Relaxed structures: YScSe2

In YScSe2, a fraction x of the Sc atoms was replaced by Ga. Every composition used one cell of 12 atoms with 3 of these sites, and the atoms and the lattice relaxed.

YScSe2 (Cm), relaxed in r2SCAN (our DFT code):
{"group": "Cm", "cell": {"a": 6.714, "b": 3.876, "c": 7.209, "beta": 108.09}, "sites": [["Sc", "2a", 0.3238, 0.5, 0.4712], ["Se", "2a", 0.2395, 0, 0.7185], ["Se", "2a", 0.4196, 0, 0.2589], ["Y", "2a", 0.4998, 0.5, 0.9998]]}

YScSe2 (Cm), relaxed in PBEsol (our DFT code):
{"group": "Cm", "cell": {"a": 6.624, "b": 3.825, "c": 7.128, "beta": 108.05}, "sites": [["Sc", "2a", 0.324, 0.5, 0.4715], ["Se", "2a", 0.2398, 0, 0.7196], ["Se", "2a", 0.419, 0, 0.2572], ["Y", "2a", 0.4999, 0.5, 0.0001]]}

YScSe2 (Cm), relaxed in AM05 (VASP):
{"group": "Cm", "cell": {"a": 6.631, "b": 3.829, "c": 7.133, "beta": 108.04}, "sites": [["Sc", "2a", 0.3239, 0.5, 0.4711], ["Se", "2a", 0.2399, 0, 0.7199], ["Se", "2a", 0.419, 0, 0.257], ["Y", "2a", 0, 0, 0.0004]]}

YScSe2 (Cm), relaxed in MS0 (VASP):
{"group": "Cm", "cell": {"a": 6.724, "b": 3.886, "c": 7.222, "beta": 108.04}, "sites": [["Sc", "2a", 0.3241, 0.5, 0.4712], ["Se", "2a", 0.2395, 0, 0.7187], ["Se", "2a", 0.4195, 0, 0.2585], ["Y", "2a", 0.4997, 0.5, 0]]}

YScSe2 (Cm), relaxed in HSE06 (our DFT code):
{"group": "Cm", "cell": {"a": 6.692, "b": 3.864, "c": 7.173, "beta": 108.12}, "sites": [["Sc", "2a", 0.1764, 0, 0.5297], ["Se", "2a", 0.0803, 0.5, 0.7409], ["Se", "2a", 0.2605, 0.5, 0.2816], ["Y", "2a", 0.4999, 0.5, 0.9994]]}

Y3Sc2GaSe6 (Cm), relaxed in PBEsol (our DFT code):
{"group": "Cm", "cell": {"a": 6.752, "b": 11.685, "c": 7.103, "beta": 108.47}, "sites": [["Ga", "2a", 0.3336, 0.5, 0.5054], ["Sc", "4b", 0.3223, 0.1683, 0.4643], ["Se", "2a", 0.2626, 0, 0.7211], ["Se", "2a", 0.4196, 0, 0.2557], ["Se", "4b", 0.2306, 0.3209, 0.7237], ["Se", "4b", 0.4178, 0.3384, 0.2553], ["Y", "2a", 0.4914, 0.5, 0.9829], ["Y", "4b", 0.4999, 0.165, 0.9968]]}

Y3Sc2GaSe6 (Cm), relaxed in AM05 (VASP):
{"group": "Cm", "cell": {"a": 6.758, "b": 11.698, "c": 7.109, "beta": 108.46}, "sites": [["Ga", "2a", 0.3338, 0.5, 0.5055], ["Sc", "4b", 0.3222, 0.1684, 0.4639], ["Se", "2a", 0.2627, 0, 0.7214], ["Se", "2a", 0.4201, 0, 0.2558], ["Se", "4b", 0.2307, 0.3211, 0.724], ["Se", "4b", 0.4175, 0.3386, 0.2552], ["Y", "2a", 0.4916, 0.5, 0.983], ["Y", "4b", 0.4997, 0.165, 0.9967]]}

Y3Sc2GaSe6 (Cm), relaxed in MS0 (VASP):
{"group": "Cm", "cell": {"a": 6.854, "b": 11.86, "c": 7.233, "beta": 108.42}, "sites": [["Ga", "2a", 0.3255, 0.5, 0.4948], ["Sc", "4b", 0.3244, 0.1672, 0.4684], ["Se", "2a", 0.2607, 0, 0.7221], ["Se", "2a", 0.4106, 0, 0.2527], ["Se", "4b", 0.2332, 0.3205, 0.7261], ["Se", "4b", 0.4221, 0.3342, 0.2552], ["Y", "2a", 0.486, 0.5, 0.9823], ["Y", "4b", 0.0031, 0.3373, 0.9969]]}

Y3Sc2GaSe6 (Cm), relaxed in HSE06 (our DFT code):
{"group": "Cm", "cell": {"a": 6.835, "b": 11.828, "c": 7.179, "beta": 108.55}, "sites": [["Ga", "2a", 0.3313, 0.5, 0.4987], ["Sc", "4b", 0.3228, 0.1684, 0.4657], ["Se", "2a", 0.2638, 0, 0.7218], ["Se", "2a", 0.4116, 0, 0.2547], ["Se", "4b", 0.2314, 0.3193, 0.7259], ["Se", "4b", 0.4211, 0.3348, 0.2548], ["Y", "2a", 0.4863, 0.5, 0.9826], ["Y", "4b", 0.0024, 0.3373, 0.9973]]}

Y3ScGa2Se6 (Cm), relaxed in PBEsol (our DFT code):
{"group": "Cm", "cell": {"a": 6.913, "b": 11.903, "c": 7.128, "beta": 108.94}, "sites": [["Ga", "4b", 0.1617, 0.3355, 0.4905], ["Sc", "2a", 0.158, 0, 0.4645], ["Se", "2a", 0.0541, 0.5, 0.7345], ["Se", "2a", 0.2651, 0.5, 0.2479], ["Se", "4b", 0.0897, 0.1531, 0.7327], ["Se", "4b", 0.241, 0.1692, 0.2494], ["Y", "2a", 0.3398, 0, 0.006], ["Y", "4b", 0.3233, 0.3313, 0.9736]]}

YGaSe2 (R3m), relaxed in r2SCAN (our DFT code):
{"group": "R3m", "cell": {"a": 4.021, "c": 22.577}, "sites": [["Ga", "3a", 0, 0, 0.171], ["Se", "3a", 0, 0, 0.5945], ["Se", "3a", 0, 0, 0.748], ["Y", "3a", 0, 0, 0.0037]]}

YGaSe2 (started in R3m), relaxed in PBEsol (our DFT code):
{"group": "Cm", "cell": {"a": 6.855, "b": 3.957, "c": 7.662, "beta": 107.33}, "sites": [["Ga", "2a", 0.1708, 0, 0.5124], ["Se", "2a", 0.0927, 0.5, 0.7772], ["Se", "2a", 0.25, 0.5, 0.2504], ["Y", "2a", 0.0038, 0, 0.0115]]}

YGaSe2 (R3m), relaxed in HSE06 (our DFT code):
{"group": "R3m", "cell": {"a": 4.021, "c": 22.761}, "sites": [["Ga", "3a", 0, 0, 0.1712], ["Se", "3a", 0, 0, 0.5953], ["Se", "3a", 0, 0, 0.747], ["Y", "3a", 0, 0, 0.0037]]}

YGaSe2 (started in R3m), relaxed in AM05 (SIESTA):
{"group": "Cm", "cell": {"a": 6.884, "b": 3.975, "c": 7.803, "beta": 107.09}, "sites": [["Ga", "2a", 0.3295, 0.5, 0.4881], ["Se", "2a", 0.2513, 0, 0.7539], ["Se", "2a", 0.4057, 0, 0.2175], ["Y", "2a", 0.4963, 0.5, 0.989]]}
